TaAgAl2 (I4/mmm)

This crystal was built from TaNiAl2 (I4/mmm; itself made from TaAl3 by substitution) by replacing Ni by Ag.

Method
We optimised the atoms and lattice with plane-wave PBE in VASP, keeping the symmetry. For comparison we relaxed it with the machine-learned potential PET-OMat-S.

Computing times, on virtual CPUs of a shared server
Method | k-points | One run
PBE (VASP) | 10×10×10 | 49 s on 1 CPU
PET-OMat-S | n/a | under 1 s on 1 CPU
One run is the wall time to compute the 4-atom cell from scratch, at fixed geometry with those k-points, plus any analysis of its bands, orbitals and charges, which differs between methods.

A machine-learned potential finds that this structure, once disturbed, distorts and gains at least 27 meV per atom. The density of states is a broadened average over interpolated bands, and can be 20% or more from the value at the Fermi level itself. The Fermi velocity is from interpolated bands, which at times puts it 10 to 20% too low.

Structure
The crystal is tetragonal (I4/mmm). Its primitive cell in JSON:
{"lattice_angstrom": [[0.0, -4.1942, 0.0], [-4.1942, 0.0, 0.0], [2.0971, -2.0971, -3.8137]], "species": ["Al", "Al", "Ag", "Ta"], "fractional": [[0.75, 0.75, 0.5], [0.25, 0.25, 0.5], [0.5, 0.5, 0.0], [0.0, 0.0, 0.0]]}

Properties
Property | PBE | PET-OMat-S
Formation energy (eV/atom) | 0.131 | 0.121
Volume per atom (Å³) | 16.77 | 16.81
Bulk modulus (GPa) | n/a | 122
Density of states at E_F (states/eV per atom) | 0.69 | n/a
Mean Fermi velocity (10⁵ m/s) | 3.1 | n/a

It has no band gap in PBE, and the states at the Fermi level are mainly Ta d. The force field EAM has no result, as it relaxes the parent to another structure.

Stability
At 0 K, PET-OMat-S finds it unstable, with imaginary vibration in a supercell of 32 atoms (down to 87i cm⁻¹). In PBE it is unstable against its elements.